Relaxed structures: BaCaCuBiO5

In BaCaCuBiO5, one Ca atom in 4 was replaced by K or La. All runs used one cell of 36 atoms, in which the atoms and the lattice relaxed.

BaCaCuBiO5 (P4mm), spin-polarized, relaxed in PBEsol (our DFT code):
{"group": "P4mm", "cell": {"a": 3.974, "c": 8.564}, "sites": [["Ba", "1a", 0, 0, 0.0003], ["Bi", "1b", 0.5, 0.5, 0.3448], ["Ca", "1a", 0, 0, 0.6113], ["Cu", "1b", 0.5, 0.5, 0.7907], ["O", "1b", 0.5, 0.5, 0.1004], ["O", "2c", 0, 0.5, 0.4367], ["O", "2c", 0, 0.5, 0.7882]]}

BaCaCuBiO5 (P4mm), spin-polarized, relaxed in GAM (VASP):
{"group": "P4mm", "cell": {"a": 4.081, "c": 8.832}, "sites": [["Ba", "1a", 0, 0, 0.9975], ["Bi", "1b", 0.5, 0.5, 0.3498], ["Ca", "1a", 0, 0, 0.6111], ["Cu", "1b", 0.5, 0.5, 0.7852], ["O", "1b", 0.5, 0.5, 0.1136], ["O", "2c", 0, 0.5, 0.4341], ["O", "2c", 0, 0.5, 0.786]]}

BaCaCuBiO5 (P4mm), spin-polarized, relaxed in HSE06 (our DFT code) (doubtful):
{"group": "P4mm", "cell": {"a": 4.021, "c": 8.548}, "sites": [["Ba", "1a", 0, 0, 0.0029], ["Bi", "1b", 0.5, 0.5, 0.3495], ["Ca", "1a", 0, 0, 0.6093], ["Cu", "1b", 0.5, 0.5, 0.7901], ["O", "1b", 0.5, 0.5, 0.1089], ["O", "2c", 0, 0.5, 0.4307], ["O", "2c", 0, 0.5, 0.7876]]}

K substituting for Ca in BaCaCuBiO5 (P4mm), 1 in 4, spin-polarized, relaxed in PBEsol (our DFT code):
{"group": "I4mm", "cell": {"a": 7.974, "c": 17.113}, "sites": [["Ba", "2a", 0, 0, 0.0066], ["Ba", "2a", 0, 0, 0.4948], ["Ba", "4b", 0, 0.5, 0.4945], ["Bi", "8c", 0.2443, 0.2443, 0.8284], ["Ca", "2a", 0, 0, 0.6892], ["Ca", "4b", 0, 0.5, 0.1927], ["Cu", "8c", 0.2498, 0.2498, 0.1022], ["K", "2a", 0, 0, 0.203], ["O", "8c", 0.239, 0.239, 0.9488], ["O", "8d", 0, 0.2453, 0.7765], ["O", "8d", 0, 0.2459, 0.6011], ["O", "8d", 0, 0.2663, 0.1037], ["O", "8d", 0, 0.2678, 0.2986]]}

K substituting for Ca in BaCaCuBiO5 (P4mm), 1 in 4, spin-polarized, relaxed in GAM (VASP):
{"group": "I4mm", "cell": {"a": 8.174, "c": 17.742}, "sites": [["Ba", "2a", 0, 0, 0.0062], ["Ba", "2a", 0, 0, 0.4993], ["Ba", "4b", 0, 0.5, 0.4965], ["Bi", "8c", 0.2461, 0.2461, 0.8263], ["Ca", "2a", 0, 0, 0.6918], ["Ca", "4b", 0, 0.5, 0.1931], ["Cu", "8c", 0.2494, 0.2494, 0.1055], ["K", "2a", 0, 0, 0.2022], ["O", "8c", 0.2401, 0.2401, 0.9427], ["O", "8d", 0, 0.2449, 0.604], ["O", "8d", 0, 0.2457, 0.779], ["O", "8d", 0, 0.267, 0.2961], ["O", "8d", 0, 0.2675, 0.1033]]}

K substituting for Ca in BaCaCuBiO5 (P4mm), 1 in 4, spin-polarized, relaxed in r2SCAN (our DFT code):
{"group": "I4mm", "cell": {"a": 8.027, "c": 17.117}, "sites": [["Ba", "2a", 0, 0, 0.0054], ["Ba", "2a", 0, 0, 0.4927], ["Ba", "4b", 0, 0.5, 0.4928], ["Bi", "8c", 0.2444, 0.2444, 0.8268], ["Ca", "2a", 0, 0, 0.6887], ["Ca", "4b", 0, 0.5, 0.1922], ["Cu", "8c", 0.2499, 0.2499, 0.6034], ["K", "2a", 0, 0, 0.2034], ["O", "8c", 0.2383, 0.2383, 0.9464], ["O", "8d", 0, 0.2458, 0.7778], ["O", "8d", 0, 0.2458, 0.6016], ["O", "8d", 0, 0.2652, 0.1045], ["O", "8d", 0, 0.2675, 0.3008]]}

K substituting for Ca in BaCaCuBiO5 (P4mm), 1 in 4, spin-polarized, relaxed in HSE06 (our DFT code) (doubtful):
{"group": "I4mm", "cell": {"a": 8.052, "c": 17.135}, "sites": [["Ba", "2a", 0, 0, 0.0048], ["Ba", "2a", 0, 0, 0.4959], ["Ba", "4b", 0, 0.5, 0.494], ["Bi", "8c", 0.2455, 0.2455, 0.8261], ["Ca", "2a", 0, 0, 0.6896], ["Ca", "4b", 0, 0.5, 0.1914], ["Cu", "8c", 0.2493, 0.2493, 0.1027], ["K", "2a", 0, 0, 0.2027], ["O", "8c", 0.2381, 0.2381, 0.944], ["O", "8d", 0, 0.2453, 0.6025], ["O", "8d", 0, 0.2463, 0.781], ["O", "8d", 0, 0.2657, 0.1034], ["O", "8d", 0, 0.2658, 0.3006]]}

La substituting for Ca in BaCaCuBiO5 (P4mm), 1 in 4, spin-polarized, relaxed in PBEsol (our DFT code):
{"group": "I4mm", "cell": {"a": 7.928, "c": 17.37}, "sites": [["Ba", "2a", 0, 0, 0.4995], ["Ba", "2a", 0, 0, 0.9957], ["Ba", "4b", 0, 0.5, 0.0001], ["Bi", "8c", 0.2469, 0.2469, 0.8314], ["Ca", "2a", 0, 0, 0.6949], ["Ca", "4b", 0, 0.5, 0.1963], ["Cu", "8c", 0.2482, 0.2482, 0.5997], ["La", "2a", 0, 0, 0.1946], ["O", "8c", 0.2467, 0.2467, 0.9578], ["O", "8d", 0, 0.2495, 0.7779], ["O", "8d", 0, 0.2495, 0.1056], ["O", "8d", 0, 0.25, 0.6042], ["O", "8d", 0, 0.2523, 0.2805]]}

La substituting for Ca in BaCaCuBiO5 (P4mm), 1 in 4, spin-polarized, relaxed in GAM (VASP):
{"group": "I4mm", "cell": {"a": 8.208, "c": 17.805}, "sites": [["Ba", "2a", 0, 0, 0.502], ["Ba", "2a", 0, 0, 0.9951], ["Ba", "4b", 0, 0.5, 0.0025], ["Bi", "8c", 0.2469, 0.2469, 0.8262], ["Ca", "2a", 0, 0, 0.6955], ["Ca", "4b", 0, 0.5, 0.1974], ["Cu", "8c", 0.2478, 0.2478, 0.6059], ["La", "2a", 0, 0, 0.1936], ["O", "8c", 0.2425, 0.2425, 0.945], ["O", "8d", 0, 0.2482, 0.109], ["O", "8d", 0, 0.2491, 0.78], ["O", "8d", 0, 0.25, 0.6047], ["O", "8d", 0, 0.2519, 0.284]]}

La substituting for Ca in BaCaCuBiO5 (P4mm), 1 in 4, spin-polarized, relaxed in HSE06 (our DFT code) (doubtful):
{"group": "I4mm", "cell": {"a": 7.953, "c": 17.809}, "sites": [["Ba", "2a", 0, 0, 0.5011], ["Ba", "2a", 0, 0, 0.9973], ["Ba", "4b", 0, 0.5, 0.0018], ["Bi", "8c", 0.2466, 0.2466, 0.829], ["Ca", "2a", 0, 0, 0.6954], ["Ca", "4b", 0, 0.5, 0.1969], ["Cu", "8c", 0.2477, 0.2477, 0.6036], ["La", "2a", 0, 0, 0.1955], ["O", "8c", 0.245, 0.245, 0.9518], ["O", "8d", 0, 0.2486, 0.1083], ["O", "8d", 0, 0.2493, 0.7772], ["O", "8d", 0, 0.2506, 0.6049], ["O", "8d", 0, 0.252, 0.28]]}
